Relaxed structures: Mo3Si

In Mo3Si, every Si atom was replaced by Al or Ge. Each began in the structure of Mo3Si, and the atoms and the lattice relaxed within its symmetry.

Mo3Al (Pm-3n), held on the lattice of Mo3Si, relaxed in PBEsol (our DFT code):
{"group": "Pm-3n", "cell": {"a": 4.862}, "sites": [["Al", "2a", 0, 0, 0], ["Mo", "6c", 0, 0.5, 0.25]]}

Mo3Al (Pm-3n), held on the lattice of Mo3Si, relaxed in LDA (VASP):
{"group": "Pm-3n", "cell": {"a": 4.84}, "sites": [["Al", "2a", 0, 0, 0], ["Mo", "6c", 0, 0.5, 0.25]]}
